VGa2Pb (I4/mmm)

This crystal was built from TaGa2Pb (I4/mmm; itself made from TaGa3 by substitution) by replacing Ta by V.

Structure relaxed by LDA in the program GPAW. Also run on that structure: PBE (VASP). Relaxed separately: the machine-learned potential SevenNet-l3i5.

Computing times, on virtual CPUs of a shared server
Method | k-points | One run
LDA (GPAW) | 10×10×10 | 3.6 min on 2 CPUs
PBE (VASP) | 10×10×10 | not given
SevenNet-l3i5 | n/a | under 1 s on 1 CPU
One run is the wall time to compute the 4-atom cell from scratch, at fixed geometry with those k-points, plus any analysis of its bands, orbitals and charges, which differs between methods.

A machine-learned potential finds that this structure, once disturbed, distorts and gains at least 110 meV per atom. The density of states is a broadened average over interpolated bands, and can be 20% or more from the value at the Fermi level itself. In a related crystal, the mean Fermi velocity still moved on a denser k-mesh. The Fermi velocity is from interpolated bands, which at times puts it 10 to 20% too low. Bulk VGa2Pb was computed with parallel spins. At its relaxed geometry under LDA, the lower of two antiparallel starts ends about 15 meV per magnetic atom lower, so the moment, gap and stability given are not the ground state's.

Property | LDA | SevenNet-l3i5 | PBE
Formation energy (eV/atom) | 0.263 | 0.256 | n/a
Spin moment per atom (μB) | 0.29 | n/a | 0.32
Volume per atom (Å³) | 17.09 | 18.43 | n/a
Density of states at E_F (states/eV per atom) | 0.76 | n/a | 0.55
Mean Fermi velocity (10⁵ m/s) | 2.6 | n/a | 3.1

It has no band gap in LDA, and the states at the Fermi level are mainly V d.

At 0 K, SevenNet-l3i5 finds it unstable against strain. In LDA it is unstable against its elements.

The crystal is tetragonal (I4/mmm). Its primitive cell in JSON:
{"lattice_angstrom": [[-3.9349, 0.0, 0.0], [0.0, 3.9349, 0.0], [1.9675, -1.9675, -4.4152]], "species": ["Ga", "Ga", "V", "Pb"], "fractional": [[0.75, 0.25, 0.5], [0.25, 0.75, 0.5], [0.0, 0.0, 0.0], [0.5, 0.5, 0.0]]}